Relaxed structures: AuPd4In3

In AuPd4In3, every Pd atom was replaced by Co, Ni or Cu. Each began in the structure of AuPd4In3, and the atoms and the lattice relaxed within its symmetry.

AuCu4In3 (P-6m2), held on the lattice of AuPd4In3, relaxed in PBEsol (VASP):
{"group": "P-6m2", "cell": {"a": 2.977, "c": 18.864}, "sites": [["Au", "1f", "2/3", "1/3", 0.5], ["Cu", "2g", 0, 0, 0.3912], ["Cu", "2h", "1/3", "2/3", 0.2955], ["In", "1e", "2/3", "1/3", 0], ["In", "2g", 0, 0, 0.1745]]}
